Relaxed structures: Ag3Cu2Al5

In Ag3Cu2Al5, one Al atom in 15 (next to 1 Ag, 6 Al and 5 Cu) was replaced by Si, Zn or Ga. All runs used one cell of 30 atoms, in which the atoms and the lattice relaxed.

Ag3Cu2Al5 (Cm), relaxed in r2SCAN:
{"group": "Cm", "cell": {"a": 9.89, "b": 2.87, "c": 10.77, "beta": 96.53}, "sites": [["Ag", "2a", 0.0331, 0.5, 0.949], ["Ag", "2a", 0.1314, 0, 0.7334], ["Ag", "2a", 0.2313, 0.5, 0.521], ["Al", "2a", 0.098, 0.5, 0.2907], ["Al", "2a", 0.2113, 0, 0.1088], ["Al", "2a", 0.302, 0.5, 0.9084], ["Al", "2a", 0.3981, 0, 0.6994], ["Al", "2a", 0.4925, 0.5, 0.4864], ["Cu", "2a", 0.3372, 0, 0.3248], ["Cu", "2a", 0.4317, 0.5, 0.1447]]}

Ag3Cu2Al5 (Cm), relaxed in PBEsol:
{"group": "Cm", "cell": {"a": 9.82, "b": 2.874, "c": 10.74, "beta": 96.95}, "sites": [["Ag", "2a", 0.0324, 0.5, 0.9482], ["Ag", "2a", 0.1317, 0, 0.7331], ["Ag", "2a", 0.2322, 0.5, 0.5214], ["Al", "2a", 0.0982, 0.5, 0.2908], ["Al", "2a", 0.2101, 0, 0.1089], ["Al", "2a", 0.3013, 0.5, 0.9086], ["Al", "2a", 0.3984, 0, 0.6996], ["Al", "2a", 0.4935, 0.5, 0.4866], ["Cu", "2a", 0.3374, 0, 0.3253], ["Cu", "2a", 0.4314, 0.5, 0.1442]]}

Ag3Cu2Al5 (Cm), relaxed in HSE06:
{"group": "Cm", "cell": {"a": 9.933, "b": 2.899, "c": 10.848, "beta": 96.75}, "sites": [["Ag", "2a", 0.0328, 0.5, 0.9475], ["Ag", "2a", 0.1322, 0, 0.7331], ["Ag", "2a", 0.2325, 0.5, 0.5216], ["Al", "2a", 0.0976, 0.5, 0.2911], ["Al", "2a", 0.2095, 0, 0.1091], ["Al", "2a", 0.3017, 0.5, 0.9086], ["Al", "2a", 0.3988, 0, 0.6993], ["Al", "2a", 0.494, 0.5, 0.4868], ["Cu", "2a", 0.3369, 0, 0.3258], ["Cu", "2a", 0.4309, 0.5, 0.1437]]}

Si substituting for Al (next to 1 Ag, 6 Al and 5 Cu) in Ag3Cu2Al5 (Cm), 1 in 15, relaxed in r2SCAN:
30
Lattice="4.9622 -4.327 -0.0156 -4.9622 -4.327 0.0156 1.1952 0 -10.5981" pbc="T T T"
Ag 0.813 -7.203 -10.078
Ag 0.813 -1.451 -10.078
Ag 0.799 -4.327 -10.014
Al 3.058 -5.771 -9.649
Al -1.917 -4.327 -9.622
Al 3.058 -2.883 -9.649
Ag 4.534 -4.327 -7.791
Ag -0.435 -5.77 -7.749
Ag -0.435 -2.884 -7.749
Al 1.843 -7.219 -7.415
Al 1.84 -4.327 -7.413
Al 1.843 -1.435 -7.415
Ag 3.276 -5.766 -5.535
Ag -1.699 -4.327 -5.456
Ag 3.276 -2.888 -5.535
Al 0.631 -5.756 -5.142
Al -4.321 -4.327 -5.12
Al 0.631 -2.898 -5.142
Cu 1.961 -7.158 -3.462
Cu 1.998 -4.327 -3.454
Cu 1.961 -1.496 -3.462
Al -0.624 -7.198 -3.075
Al -0.624 -1.456 -3.075
Si -0.543 -4.327 -3.036
Cu 0.873 -5.744 -1.533
Cu -4.094 -4.327 -1.54
Cu 0.873 -2.91 -1.533
Al -1.945 -5.737 -1.186
Al 3.027 -4.327 -1.176
Al -1.945 -2.917 -1.186

Si substituting for Al (next to 1 Ag, 6 Al and 5 Cu) in Ag3Cu2Al5 (Cm), 1 in 15, relaxed in PBEsol:
30
Lattice="4.926 -4.3273 -0.0347 -4.926 -4.3273 0.0347 1.2273 0 -10.5807" pbc="T T T"
Ag 0.85 -7.203 -10.052
Ag 0.85 -1.452 -10.052
Ag 0.839 -4.327 -9.994
Al 3.08 -5.772 -9.641
Al -1.858 -4.327 -9.595
Al 3.08 -2.883 -9.641
Ag 4.526 -4.327 -7.788
Ag -0.404 -5.77 -7.73
Ag -0.404 -2.884 -7.73
Al 1.855 -7.22 -7.407
Al 1.852 -4.327 -7.404
Al 1.855 -1.435 -7.407
Ag 3.265 -5.767 -5.54
Ag 3.265 -2.888 -5.54
Ag -1.669 -4.327 -5.446
Al 0.638 -5.759 -5.132
Al -4.279 -4.327 -5.099
Al 0.638 -2.896 -5.132
Cu 1.969 -7.175 -3.468
Cu 1.994 -4.327 -3.459
Cu 1.969 -1.479 -3.468
Al -0.611 -7.197 -3.068
Al -0.611 -1.457 -3.068
Si -0.538 -4.327 -3.031
Cu 0.874 -5.746 -1.532
Cu -4.059 -4.327 -1.513
Cu 0.874 -2.908 -1.532
Al -1.916 -5.738 -1.175
Al 3.018 -4.327 -1.185
Al -1.916 -2.916 -1.175

Si substituting for Al (next to 1 Ag, 6 Al and 5 Cu) in Ag3Cu2Al5 (Cm), 1 in 15, relaxed in HSE06:
30
Lattice="4.9809 -4.3656 -0.0244 -4.9809 -4.3656 0.0244 1.2181 0 -10.691" pbc="T T T"
Ag 0.834 -7.266 -10.149
Ag 0.821 -4.366 -10.09
Ag 0.834 -1.465 -10.149
Al 3.091 -5.822 -9.737
Al -1.903 -4.366 -9.7
Al 3.091 -2.909 -9.737
Ag 4.555 -4.366 -7.86
Ag -0.429 -5.821 -7.811
Ag -0.429 -2.91 -7.811
Al 1.855 -7.281 -7.483
Al 1.851 -4.366 -7.478
Al 1.855 -1.45 -7.483
Ag 3.282 -5.815 -5.594
Ag 3.282 -2.916 -5.594
Ag -1.705 -4.366 -5.522
Al 0.627 -5.811 -5.18
Al -4.345 -4.366 -5.167
Al 0.627 -2.92 -5.18
Cu 1.989 -7.248 -3.505
Cu 2.015 -4.366 -3.494
Cu 1.989 -1.483 -3.505
Al -0.618 -7.261 -3.105
Si -0.545 -4.366 -3.076
Al -0.618 -1.47 -3.105
Cu 0.889 -5.799 -1.541
Cu -4.108 -4.366 -1.527
Cu 0.889 -2.933 -1.541
Al -1.929 -5.786 -1.197
Al 3.062 -4.366 -1.194
Al -1.929 -2.945 -1.197

Zn substituting for Al (next to 1 Ag, 6 Al and 5 Cu) in Ag3Cu2Al5 (Cm), 1 in 15, relaxed in r2SCAN:
30
Lattice="4.9485 -4.2813 -0.021 -4.9485 -4.2813 0.021 1.2027 0 -10.7103" pbc="T T T"
Ag 0.811 -7.137 -10.16
Ag 0.816 -4.281 -10.16
Ag 0.811 -1.425 -10.16
Al 3.054 -5.713 -9.742
Al -1.893 -4.281 -9.723
Al 3.054 -2.85 -9.742
Ag 4.529 -4.281 -7.87
Ag -0.419 -5.709 -7.846
Ag -0.419 -2.854 -7.846
Al 1.851 -7.136 -7.494
Al 1.85 -4.281 -7.495
Al 1.851 -1.427 -7.494
Ag 3.283 -5.71 -5.596
Ag -1.671 -4.281 -5.569
Ag 3.283 -2.853 -5.596
Al 0.648 -5.687 -5.192
Al -4.289 -4.281 -5.181
Al 0.648 -2.876 -5.192
Cu 1.984 -7.11 -3.493
Cu 2.028 -4.281 -3.485
Cu 1.984 -1.453 -3.493
Al -0.624 -7.12 -3.114
Zn -0.62 -4.281 -3.099
Al -0.624 -1.443 -3.114
Cu 0.858 -5.719 -1.54
Cu -4.095 -4.281 -1.542
Cu 0.858 -2.843 -1.54
Al -1.946 -5.695 -1.177
Al 2.988 -4.281 -1.178
Al -1.946 -2.868 -1.177

Zn substituting for Al (next to 1 Ag, 6 Al and 5 Cu) in Ag3Cu2Al5 (Cm), 1 in 15, relaxed in PBEsol:
30
Lattice="4.917 -4.2777 -0.0411 -4.917 -4.2777 0.0411 1.2387 0 -10.6879" pbc="T T T"
Ag 0.853 -7.13 -10.129
Ag 0.857 -4.278 -10.126
Ag 0.853 -1.425 -10.129
Al 3.083 -5.708 -9.732
Al -1.833 -4.278 -9.692
Al 3.083 -2.847 -9.732
Ag 4.528 -4.278 -7.867
Ag -0.389 -5.704 -7.821
Ag -0.389 -2.851 -7.821
Al 1.865 -7.128 -7.483
Al 1.864 -4.278 -7.485
Al 1.865 -1.427 -7.483
Ag 3.275 -5.704 -5.599
Ag -1.646 -4.278 -5.555
Ag 3.275 -2.851 -5.599
Al 0.653 -5.682 -5.18
Al -4.251 -4.278 -5.156
Al 0.653 -2.874 -5.18
Cu 1.988 -7.112 -3.497
Cu 2.027 -4.278 -3.488
Cu 1.988 -1.443 -3.497
Al -0.609 -7.11 -3.106
Zn -0.606 -4.278 -3.092
Al -0.609 -1.445 -3.106
Cu 0.863 -5.71 -1.536
Cu -4.064 -4.278 -1.513
Cu 0.863 -2.845 -1.536
Al -1.914 -5.688 -1.168
Al 2.988 -4.278 -1.188
Al -1.914 -2.867 -1.168

Zn substituting for Al (next to 1 Ag, 6 Al and 5 Cu) in Ag3Cu2Al5 (Cm), 1 in 15, relaxed in HSE06:
30
Lattice="4.9783 -4.3183 -0.0355 -4.9783 -4.3183 0.0355 1.241 0 -10.8038" pbc="T T T"
Ag 0.845 -7.2 -10.228
Ag 0.851 -4.318 -10.231
Ag 0.845 -1.436 -10.228
Al 3.103 -5.763 -9.831
Al -1.871 -4.318 -9.8
Al 3.103 -2.874 -9.831
Ag -0.406 -5.759 -7.909
Ag 4.571 -4.318 -7.945
Ag -0.406 -2.878 -7.909
Al 1.878 -7.197 -7.563
Al 1.878 -4.318 -7.564
Al 1.878 -1.44 -7.563
Ag 3.312 -5.76 -5.66
Ag 3.312 -2.877 -5.66
Ag -1.674 -4.318 -5.63
Al 0.657 -5.737 -5.249
Al -4.309 -4.318 -5.219
Al 0.657 -2.9 -5.249
Cu 2.011 -7.169 -3.537
Cu 2.057 -4.318 -3.531
Cu 2.011 -1.468 -3.537
Al -0.616 -7.183 -3.143
Zn -0.611 -4.318 -3.134
Al -0.616 -1.454 -3.143
Cu 0.869 -5.775 -1.538
Cu -4.107 -4.318 -1.53
Cu 0.869 -2.861 -1.538
Al -1.938 -5.746 -1.18
Al 3.021 -4.318 -1.196
Al -1.938 -2.89 -1.18

Ga substituting for Al (next to 1 Ag, 6 Al and 5 Cu) in Ag3Cu2Al5 (Cm), 1 in 15, relaxed in r2SCAN:
30
Lattice="4.9524 -4.3119 -0.0187 -4.9524 -4.3119 0.0187 1.1989 0 -10.6797" pbc="T T T"
Ag 0.81 -7.188 -10.136
Ag 0.809 -4.312 -10.117
Ag 0.81 -1.436 -10.136
Al 3.05 -5.751 -9.713
Al -1.902 -4.312 -9.695
Al 3.05 -2.873 -9.713
Ag -0.425 -5.749 -7.824
Ag 4.528 -4.312 -7.849
Ag -0.425 -2.875 -7.824
Al 1.846 -7.187 -7.479
Al 1.848 -4.312 -7.472
Al 1.846 -1.436 -7.479
Ag 3.286 -5.752 -5.579
Ag -1.687 -4.312 -5.553
Ag 3.286 -2.871 -5.579
Al 0.651 -5.739 -5.201
Al -4.301 -4.312 -5.169
Al 0.651 -2.885 -5.201
Cu 1.97 -7.142 -3.48
Cu 2.028 -4.312 -3.484
Cu 1.97 -1.482 -3.48
Al -0.622 -7.191 -3.099
Ga -0.608 -4.312 -3.083
Al -0.622 -1.432 -3.099
Cu 0.864 -5.76 -1.528
Cu -4.084 -4.312 -1.536
Cu 0.864 -2.864 -1.528
Al -1.954 -5.746 -1.163
Al 2.998 -4.312 -1.175
Al -1.954 -2.878 -1.163

Ga substituting for Al (next to 1 Ag, 6 Al and 5 Cu) in Ag3Cu2Al5 (Cm), 1 in 15, relaxed in PBEsol:
30
Lattice="4.92 -4.3162 -0.0387 -4.92 -4.3162 0.0387 1.2343 0 -10.6492" pbc="T T T"
Ag 0.85 -7.193 -10.097
Ag 0.849 -4.316 -10.087
Ag 0.85 -1.44 -10.097
Al 3.077 -5.758 -9.695
Al -1.845 -4.316 -9.657
Al 3.077 -2.874 -9.695
Ag -0.391 -5.754 -7.794
Ag 4.528 -4.316 -7.839
Ag -0.391 -2.878 -7.794
Al 1.863 -7.195 -7.457
Al 1.863 -4.316 -7.459
Al 1.863 -1.437 -7.457
Ag 3.28 -5.757 -5.579
Ag 3.28 -2.875 -5.579
Ag -1.658 -4.316 -5.53
Al 0.656 -5.744 -5.183
Al 0.656 -2.888 -5.183
Al -4.26 -4.316 -5.135
Cu 1.973 -7.151 -3.484
Cu 2.025 -4.316 -3.486
Cu 1.973 -1.482 -3.484
Al -0.608 -7.198 -3.087
Ga -0.593 -4.316 -3.069
Al -0.608 -1.434 -3.087
Cu 0.867 -5.768 -1.524
Cu -4.05 -4.316 -1.508
Cu 0.867 -2.865 -1.524
Al -1.926 -5.751 -1.155
Al 2.99 -4.316 -1.183
Al -1.926 -2.881 -1.155

Ga substituting for Al (next to 1 Ag, 6 Al and 5 Cu) in Ag3Cu2Al5 (Cm), 1 in 15, relaxed in HSE06:
30
Lattice="4.9768 -4.3512 -0.0316 -4.9768 -4.3512 0.0316 1.2323 0 -10.7704" pbc="T T T"
Ag 0.841 -7.253 -10.201
Ag 0.84 -4.351 -10.195
Ag 0.841 -1.449 -10.201
Al 3.094 -5.804 -9.802
Al -1.881 -4.351 -9.773
Al 3.094 -2.899 -9.802
Ag -0.412 -5.801 -7.885
Ag 4.562 -4.351 -7.919
Ag -0.412 -2.901 -7.885
Al 1.869 -7.253 -7.542
Al 1.869 -4.351 -7.54
Al 1.869 -1.449 -7.542
Ag 3.306 -5.804 -5.64
Ag -1.688 -4.351 -5.606
Ag 3.306 -2.898 -5.64
Al 0.655 -5.794 -5.246
Al -4.321 -4.351 -5.207
Al 0.655 -2.908 -5.246
Cu 1.999 -7.215 -3.525
Cu 2.047 -4.351 -3.526
Cu 1.999 -1.487 -3.525
Al -0.614 -7.26 -3.128
Ga -0.601 -4.351 -3.112
Al -0.614 -1.442 -3.128
Cu 0.874 -5.821 -1.533
Cu -4.096 -4.351 -1.523
Cu 0.874 -2.882 -1.533
Al -1.943 -5.801 -1.171
Al 3.032 -4.351 -1.192
Al -1.943 -2.901 -1.171
